Computed properties of Nb2Pt2SSe7 (Pm)

Nb2Pt2SSe7 was derived from Ta2Pt2SSe7 (Pm; itself made from PtSe2 by substitution) by replacing Ta by Nb.

How was it computed?
PBE+D3(BJ): plane-wave DFT (VASP), gave the structure

Computing times, on virtual CPUs of a shared server
Method | k-points | One run
PBE+D3(BJ) (VASP) | 6×9×3 | 3.1 min on 4 CPUs
MS2 (VASP) | 6×9×3 | 4.7 min on 8 CPUs
One run is the wall time to compute the 12-atom cell from scratch, at fixed geometry with those k-points, plus any analysis of its bands, orbitals and charges, which differs between methods.

The density of states is a broadened average over interpolated bands, and can be 20% or more from the value at the Fermi level itself. The formation energy's elemental references include the S8 molecule.

Where are the atoms?
The crystal is monoclinic (Pm). Its primitive cell in extended XYZ format, in Å:
12
Lattice="0 6.0318 0.03 3.5429 0 0 0 0.1904 -11.4085" pbc="T T T"
S 0 1.093 -9.807
Se 0 1.022 -4.031
Se 1.771 2.302 -1.808
Se 1.771 2.286 -7.603
Se 1.771 4.069 -4.303
Se 0 5.094 -1.156
Se 1.771 4.109 -9.865
Se 0 5.181 -6.99
Nb 0 2.822 -11.385
Nb 0 2.757 -5.801
Pt 1.771 0.432 -11.276
Pt 1.771 0.325 -5.683

What does the calculation predict?
Property | PBE+D3(BJ)
Formation energy (eV/atom) | −0.551
Volume per atom (Å³) | 20.32
Density of states within 0.4 eV of E_F (states/eV per atom) | 0.41

It has no band gap in PBE+D3(BJ), and the states at the Fermi level are mainly Se p, Nb d and Pt d.